NaLiFe2P2 (P4mm)

NaLiFe2P2 was built from NaLiFe2As2 (P4mm; itself made from NaFeAs by substitution) by replacing As by P.

How was it computed?
VASP relaxed the cell in PBEsol, with PBE PAW potentials (Li_sv, Na_pv, P, Fe), a 520 eV cutoff, Gaussian smearing of 0.1 eV. A copy was also relaxed with the machine-learned potential MACE-MPA-0.

Computing times, on virtual CPUs of a shared server
Method | k-points | One run
PBEsol (VASP) | 9×9×5 | 54 s on 1 CPU
MACE-MPA-0 | n/a | under 1 s on 1 CPU
One run is the wall time to compute the 6-atom cell from scratch, at fixed geometry with those k-points, plus any analysis of its bands, orbitals and charges, which differs between methods.

The density of states is a broadened average over interpolated bands, and can be 20% or more from the value at the Fermi level itself. The properties listed below are for a state with no moment on Fe. The formation energy's elemental references include orthorhombic P.

Where are the atoms?
data_NaLiFe2P2
_symmetry_space_group_name_H-M 'P4mm'
_symmetry_Int_Tables_number 99
_cell_length_a 3.704
_cell_length_b 3.704
_cell_length_c 6.444
_cell_angle_alpha 90
_cell_angle_beta 90
_cell_angle_gamma 90
loop_
_atom_site_label
_atom_site_fract_x
_atom_site_fract_y
_atom_site_fract_z
Li1 0.5 0.5 0.3163
Na1 0 0 0.6383
Fe1 0 0.5 0.0115
P1 0.5 0.5 0.8302
P2 0 0 0.1923

What does the calculation predict?
Formation energy (eV/atom): PBEsol gives −0.607, MACE-MPA-0 gives −0.566
Volume per atom (Å³): PBEsol gives 14.73, MACE-MPA-0 gives 15.14
Bulk modulus (GPa): MACE-MPA-0 gives 50
Density of states at E_F (states/eV per atom): PBEsol gives 0.44

It has no band gap in PBEsol, and the states at the Fermi level are mainly Fe d.

What is known of its stability?
At 0 K, MACE-MPA-0 finds no imaginary vibration in a supercell of 48 atoms.